Relaxed structures: Hf2Zr3MoN6

Biaxial strain was applied to Hf2Zr3MoN6 in the (100) plane. Positive strain is tensile. Indices refer to the conventional cell of the ordered crystal (Cm). On the hexagonal axes of the simpler crystal in which Mo and Hf aren't told apart, (100) is of the type {10-12}. The atoms and the rest of the lattice relaxed, so that the only stress is the imposed one.

Hf2Zr3MoN6 (Cm), -0.75% biaxial strain in the (100) plane, relaxed in PBE (Quantum ESPRESSO):
{"group": "Cm", "cell": {"a": 12.334, "b": 3.097, "c": 7.663, "beta": 109.43}, "sites": [["Hf", "2a", 0.025, 0, 0.2997], ["Hf", "2a", 0.1977, 0.5, 0.6459], ["Mo", "2a", 0.3613, 0, 0.9733], ["N", "2a", 0.0011, 0.5, 0.4962], ["N", "2a", 0.1648, 0.5, 0.3351], ["N", "2a", 0.1723, 0, 0.8379], ["N", "2a", 0.3331, 0.5, 0.1585], ["N", "2a", 0.3347, 0, 0.6753], ["N", "2a", 0.494, 0.5, 0.9963], ["Zr", "2a", 0.1389, 0.5, 0.0287], ["Zr", "2a", 0.3045, 0, 0.3607], ["Zr", "2a", 0.4727, 0.5, 0.6925]]}

Hf2Zr3MoN6 (Cm), -1.5% biaxial strain in the (100) plane, relaxed in PBE (Quantum ESPRESSO):
{"group": "Cm", "cell": {"a": 12.394, "b": 3.074, "c": 7.605, "beta": 109.18}, "sites": [["Hf", "2a", 0.0249, 0, 0.3], ["Hf", "2a", 0.1977, 0.5, 0.6458], ["Mo", "2a", 0.3615, 0, 0.9732], ["N", "2a", 0.001, 0.5, 0.4963], ["N", "2a", 0.1648, 0.5, 0.3352], ["N", "2a", 0.1724, 0, 0.8379], ["N", "2a", 0.3332, 0.5, 0.1584], ["N", "2a", 0.3346, 0, 0.6748], ["N", "2a", 0.494, 0.5, 0.9964], ["Zr", "2a", 0.139, 0.5, 0.0289], ["Zr", "2a", 0.3045, 0, 0.3606], ["Zr", "2a", 0.4725, 0.5, 0.6926]]}

Hf2Zr3MoN6 (Cm), -2.25% biaxial strain in the (100) plane, relaxed in PBE (Quantum ESPRESSO):
{"group": "Cm", "cell": {"a": 12.458, "b": 3.051, "c": 7.547, "beta": 108.94}, "sites": [["Hf", "2a", 0.0249, 0, 0.3003], ["Hf", "2a", 0.1977, 0.5, 0.6456], ["Mo", "2a", 0.3616, 0, 0.9732], ["N", "2a", 0.0009, 0.5, 0.4964], ["N", "2a", 0.1648, 0.5, 0.3353], ["N", "2a", 0.1726, 0, 0.8378], ["N", "2a", 0.3333, 0.5, 0.1583], ["N", "2a", 0.3344, 0, 0.6743], ["N", "2a", 0.4939, 0.5, 0.9965], ["Zr", "2a", 0.139, 0.5, 0.029], ["Zr", "2a", 0.3044, 0, 0.3605], ["Zr", "2a", 0.4724, 0.5, 0.6927]]}

Hf2Zr3MoN6 (Cm), -2.25% biaxial strain in the (100) plane, other dimensions held, relaxed in PBE (Quantum ESPRESSO):
{"group": "Cm", "cell": {"a": 12.246, "b": 3.051, "c": 7.547, "beta": 109.26}, "sites": [["Hf", "2a", 0.0251, 0, 0.3001], ["Hf", "2a", 0.1975, 0.5, 0.6453], ["Mo", "2a", 0.3612, 0, 0.9729], ["N", "2a", 0.0012, 0.5, 0.4965], ["N", "2a", 0.1649, 0.5, 0.3353], ["N", "2a", 0.1723, 0, 0.838], ["N", "2a", 0.333, 0.5, 0.1583], ["N", "2a", 0.3347, 0, 0.6748], ["N", "2a", 0.4938, 0.5, 0.9963], ["Zr", "2a", 0.1386, 0.5, 0.0289], ["Zr", "2a", 0.3047, 0, 0.3608], ["Zr", "2a", 0.4729, 0.5, 0.6927]]}
